Na2HOCl (P4mm)

Na2HOCl was derived from Li2HOCl (P4mm) by replacing Li by Na.

Method
r2SCAN+D3(BJ): meta-GGA DFT (our DFT code), gave the structure
G0W0@HSE06: many-body GW (VASP), at the r2SCAN+D3(BJ) geometry
rVV10: plane-wave DFT (VASP), relaxed for itself

Computing times, on virtual CPUs of a shared AMD EPYC server
Method | k-points | One run
r2SCAN+D3(BJ) (our DFT code) | 10×10×10 | 44 s on 1 CPU
r2SCAN+D3(BJ) (VASP) | 10×10×10 | not given
rVV10 (VASP) | 10×10×10 | not given
MS1 (VASP) | 10×10×10 | not given
SCAN (GPAW) | 10×10×10 | not given
HSE06+D3(BJ) (our DFT code) | 4×4×4 | 26 s on 1 CPU
G0W0@HSE06 (VASP) | 3×3×4 | not given
evGW0@r2SCAN (VASP) | 3×3×4 | not given
RPA@r2SCAN (VASP) | n/a | not given
G0W0+BSE (VASP) | 8×8×8 | not given
One run is the wall time to compute the 5-atom cell from scratch, at fixed geometry with those k-points, plus any analysis of its bands, orbitals and charges, which differs between methods. Semilocal runs correct the energies, forces and stresses of HSE06+D3(BJ) (our DFT code) for a coarse k-mesh, and a single run's time leaves them out. The time of a method with +BSE in its name includes its semilocal bands and screening, but not the run whose gap it borrows. The RPA's time for a cell covers about twenty starts of its program, on the primitive cell and several k-meshes, which count as one run.

The cell's proportions changed by 23% as it relaxed. The G0W0@HSE06 gap is rough, as its basis and k-mesh aren't fully converged.

Structure
The crystal is tetragonal (P4mm). Its primitive cell in extended XYZ format, in Å:
5
Lattice="4.5203 0 0 0 4.5203 0 0 0 3.6506" pbc="T T T"
H 0 0 1.384
Na 2.26 0 0.122
Na 0 2.26 0.122
O 0 0 0.419
Cl 2.26 2.26 2.04

Na has 4 Cl at 2.85 to 2.96 and 2 O at 2.28 Å.

Stability
At 0 K, r2SCAN+D3(BJ) finds no imaginary vibration at the zone centre. The RPA's numerical error is about 5 meV per atom in a crystal with a clear gap and 15 in one without, or at times three times that, so it doesn't resolve smaller differences. In RPA@r2SCAN (VASP), at the r2SCAN+D3(BJ) geometry, this crystal's formation energy from the elements is −1.725 eV/atom.

Properties
Property | r2SCAN+D3(BJ) | G0W0@HSE06 | rVV10
Band gap (eV) | 4.66 | 7.74 | 3.59
Formation energy (eV/atom) | −1.736 | n/a | −1.656
Volume per atom (Å³) | 14.92 | n/a | 15.42
Bulk modulus (GPa) | n/a | n/a | 29
Harmonic-mean electron mass (m_e) | 0.447 | n/a | 0.421
Shear modulus (GPa) | n/a | n/a | 16

In r2SCAN+D3(BJ) the gap is direct; the valence edge is mainly O p. The self-consistent evGW0@r2SCAN in the program VASP gives a band gap of 7.78 eV. Excitons were added by the Bethe-Salpeter equation (G0W0+BSE, in VASP), on PBEsol bands moved rigidly to the gap of G0W0@HSE06. In tests, such excitons' binding energies lay up to 35% above those of published calculations. The ions are held still. In a polar crystal their screening weakens the real binding, at times severalfold if it is well under 1 eV. The equation's k-mesh and limited bands can put its refractive index 5% off, or 10% near the absorption edge. Too narrow a borrowed gap puts the excitons too low by as much, and an index too high. In G0W0+BSE, the lowest direct exciton's binding energy is 1.13 eV, the lowest bright exciton's energy is 6.61 eV and the mean refractive index at 589 nm is 1.57. The binding energy counts from the smallest direct gap, and that exciton is bright. The cohesive energies that follow leave out zero-point motion and spin-orbit coupling. Auxiliary-field quantum Monte Carlo (AFQMC, in our DFT code with VASP) gives a cohesive energy of 3.46 ± 0.05 eV/atom at the r2SCAN+D3(BJ) geometry, while PBEsol gives 3.46, r2SCAN gives 3.37, Hartree-Fock gives 2.38 and the RPA on Hartree-Fock's orbitals gives 3.24.